Relaxed structures: La2Pd4Al3Si

In La2Pd4Al3Si, every Pd atom was replaced by Ni, Ag or Pt. Each began in the structure of La2Pd4Al3Si, and the atoms and the lattice relaxed within its symmetry.

La2Ni4Al3Si (P-4m2), relaxed in PBEsol (VASP):
{"group": "P-4m2", "cell": {"a": 4.203, "c": 9.51}, "sites": [["Al", "1c", 0.5, 0.5, 0.5], ["Al", "2g", 0, 0.5, 0.8801], ["La", "2g", 0, 0.5, 0.2465], ["Ni", "1a", 0, 0, 0], ["Ni", "1b", 0.5, 0.5, 0], ["Ni", "2g", 0, 0.5, 0.6218], ["Si", "1d", 0, 0, 0.5]]}

La2Ag4Al3Si (P-4m2), relaxed in PBEsol (VASP):
{"group": "P-4m2", "cell": {"a": 4.386, "c": 10.591}, "sites": [["Ag", "1a", 0, 0, 0], ["Ag", "1b", 0.5, 0.5, 0], ["Ag", "2g", 0, 0.5, 0.6263], ["Al", "1c", 0.5, 0.5, 0.5], ["Al", "2g", 0, 0.5, 0.8668], ["La", "2g", 0, 0.5, 0.2573], ["Si", "1d", 0, 0, 0.5]]}

La2Pt4Al3Si (P-4m2), relaxed in PBEsol (VASP):
{"group": "P-4m2", "cell": {"a": 4.307, "c": 10.125}, "sites": [["Al", "1c", 0.5, 0.5, 0.5], ["Al", "2g", 0, 0.5, 0.872], ["La", "2g", 0, 0.5, 0.2551], ["Pt", "1a", 0, 0, 0], ["Pt", "1b", 0.5, 0.5, 0], ["Pt", "2g", 0, 0.5, 0.6242], ["Si", "1d", 0, 0, 0.5]]}

La2Ni4Al3Si (P-4m2), held on the lattice of La2Pd4Al3Si, relaxed in r2SCAN (our DFT code):
{"group": "P-4m2", "cell": {"a": 4.384, "c": 10.078}, "sites": [["Al", "1c", 0.5, 0.5, 0.5], ["Al", "2g", 0, 0.5, 0.8887], ["La", "2g", 0, 0.5, 0.2502], ["Ni", "1a", 0, 0, 0], ["Ni", "1b", 0.5, 0.5, 0], ["Ni", "2g", 0, 0.5, 0.6163], ["Si", "1d", 0, 0, 0.5]]}

La2Ni4Al3Si (P-4m2), held on the lattice of La2Pd4Al3Si, relaxed in PBEsol (VASP):
{"group": "P-4m2", "cell": {"a": 4.341, "c": 10.024}, "sites": [["Al", "1c", 0.5, 0.5, 0.5], ["Al", "2g", 0, 0.5, 0.885], ["La", "2g", 0, 0.5, 0.2493], ["Ni", "1a", 0, 0, 0], ["Ni", "1b", 0.5, 0.5, 0], ["Ni", "2g", 0, 0.5, 0.6187], ["Si", "1d", 0, 0, 0.5]]}
